Relaxed structures: HfTiCSi

Superlattices of HfTiCSi and HfZrCSi were built with (010) interfaces. Each has n planes of Ti and then n of Zr, and n was varied. Indices refer to the conventional cell of the ordered crystal (Pm). Each stands free: its atoms and lattice relaxed, so the two kinds of layer share one in-plane lattice. The two pure crystals are given unstrained, in the same structure.

Hf2ZrTiC2Si2 (Pm), 1 + 1 superlattice, relaxed in PBEsol (GPAW):
{"group": "Pm", "cell": {"a": 4.862, "b": 3.293, "c": 7.322, "beta": 98.78}, "sites": [["C", "1a", 0.7729, 0, 0.6077], ["C", "1b", 0.2244, 0.5, 0.3833], ["Hf", "1a", 0.2715, 0, 0.5984], ["Hf", "1b", 0.8277, 0.5, 0.815], ["Si", "1a", 0.6583, 0, 0.078], ["Si", "1b", 0.3466, 0.5, 0.9381], ["Ti", "1a", 0.1739, 0, 0.1903], ["Zr", "1b", 0.7247, 0.5, 0.3892]]}

Hf2ZrTiC2Si2 (P1), 2 + 2 superlattice, relaxed in PBEsol (GPAW):
16
Lattice="-0.7279 4.8305 -0.0039 -0.0022 -0.0055 6.5497 7.3764 -0.0186 -0.0026" pbc="T T T"
Hf 2.425 3.508 -0.002
Hf 1.259 0.821 1.625
Zr 4.307 1.322 1.633
Si 0 3.129 1.552
C 3.95 3.727 1.611
C 2.764 1.094 3.295
Si 6.604 1.704 3.312
Hf 2.402 3.502 3.278
Zr 5.415 4.017 3.3
Hf 1.278 0.838 4.919
Ti 4.185 1.283 4.92
C 3.928 3.723 4.938
Si 0.058 3.171 4.987
C 2.77 1.086 6.527
Si 6.491 1.58 6.473
Ti 5.333 3.94 6.526

HfZrCSi (Pm), relaxed in PBEsol (GPAW):
{"group": "Pm", "cell": {"a": 4.955, "b": 3.332, "c": 7.47, "beta": 98.88}, "sites": [["C", "1a", 0.2264, 0, 0.3914], ["C", "1b", 0.7726, 0.5, 0.6037], ["Hf", "1a", 0.7263, 0, 0.3963], ["Hf", "1b", 0.1711, 0.5, 0.1883], ["Si", "1a", 0.3493, 0, 0.9294], ["Si", "1b", 0.6515, 0.5, 0.0743], ["Zr", "1a", 0.8294, 0, 0.813], ["Zr", "1b", 0.2735, 0.5, 0.6037]]}
